Relaxed structures: CePd2Si2

In strained CePd2Si2, one Si atom in 10 was replaced by Al or Ga. All runs used one cell of 25 atoms, in which the atoms and the lattice normal to the strained plane relaxed.

CePd2Si2 (I4/mmm), under -1.6% of biaxial strain in the (001) plane, relaxed in PBEsol:
{"group": "I4/mmm", "cell": {"a": 4.066, "c": 10.16}, "sites": [["Ce", "2a", 0, 0, 0], ["Pd", "4d", 0, 0.5, 0.25], ["Si", "4e", 0, 0, 0.3851]]}

Al substituting for Si in CePd2Si2 (I4/mmm), under -1.6% of biaxial strain in the (001) plane, 1 in 10, spin-polarized, relaxed in PBEsol:
{"group": "I4", "cell": {"a": 9.093, "c": 10.229}, "sites": [["Al", "2a", 0, 0, 0.3792], ["Ce", "2a", 0, 0, 0.0002], ["Ce", "8c", 0.1001, 0.3022, 0.5013], ["Pd", "4b", 0, 0.5, 0.251], ["Pd", "8c", 0.099, 0.7995, 0.7518], ["Pd", "8c", 0.1011, 0.7967, 0.2464], ["Si", "2a", 0, 0, 0.6178], ["Si", "8c", 0.1009, 0.3007, 0.1148], ["Si", "8c", 0.1015, 0.3003, 0.8859]]}

Ga substituting for Si in CePd2Si2 (I4/mmm), under -1.6% of biaxial strain in the (001) plane, 1 in 10, spin-polarized, relaxed in PBEsol:
{"group": "I4", "cell": {"a": 9.093, "c": 10.22}, "sites": [["Ce", "2a", 0, 0, 0.9997], ["Ce", "8c", 0.1001, 0.3018, 0.5008], ["Ga", "2a", 0, 0, 0.3866], ["Pd", "4b", 0, 0.5, 0.2505], ["Pd", "8c", 0.0998, 0.799, 0.7518], ["Pd", "8c", 0.1007, 0.7971, 0.2458], ["Si", "2a", 0, 0, 0.6211], ["Si", "8c", 0.1008, 0.3005, 0.1143], ["Si", "8c", 0.1013, 0.3006, 0.8853]]}
